ScGaAl2O6 (P-3m1)

ScGaAl2O6 was modelled from ScInAl2O6 (P-3m1; itself made from InGaO3 by substitution) by replacing In by Ga.

VASP relaxed the cell in PBE, with PBE PAW potentials (O, Al, Sc_sv, Ga_d), a 520 eV cutoff, Gaussian smearing of 0.02 eV, at least 30 steps in each loop of a response to a field. That geometry also served for the hybrid HSE06 (our DFT code). A copy was also relaxed with the machine-learned potential MACE-MPA-0.

Computing times, on virtual CPUs of a shared Intel Xeon (Granite Rapids) server
Method | k-points | One run
PBE (VASP) | 9×9×2 | not given
r2SCAN (our DFT code) | 9×9×2 | 11 s on 1 CPU
HSE06 (our DFT code) | 5×5×1 | 20 s on 1 CPU
MACE-MPA-0 | n/a | under 1 s on 1 CPU
One run is the wall time to compute the 10-atom cell from scratch, at fixed geometry with those k-points, plus any analysis of its bands, orbitals and charges, which differs between methods.

{"space_group": "P-3m1 (No. 164)", "abc_angstrom": [3.172, 3.172, 11.771], "angles": [90, 90, 120], "sites": [["O", "2d", 0.3333, 0.6667, 0.4098], ["O", "2d", 0.3333, 0.6667, 0.0836], ["O", "2c", 0, 0, 0.248], ["Al", "2d", 0.3333, 0.6667, 0.2477], ["Sc", "1b", 0, 0, 0.5], ["Ga", "1a", 0, 0, 0]]}

Sc has 6 O at 2.12 Å; Al has 5 O at 1.83 to 1.93 Å; Ga has 6 O at 2.08 Å.

Property | Method and value
Band gap (eV) | PBE gives 3.22, HSE06 gives 4.88
Formation energy (eV/atom) | PBE gives −2.819, MACE-MPA-0 gives −2.971
Volume per atom (Å³) | PBE gives 10.26, MACE-MPA-0 gives 10.26
Mean static permittivity | PBE gives 15.3
Bulk modulus (GPa) | PBE gives 196, MACE-MPA-0 gives 193
Harmonic-mean electron mass (m_e) | PBE gives 0.433

In PBE the gap is direct; the valence edge is mainly O p; the conduction edge is mainly Ga s and O s.

At 0 K, PBE finds no imaginary vibration at the zone centre.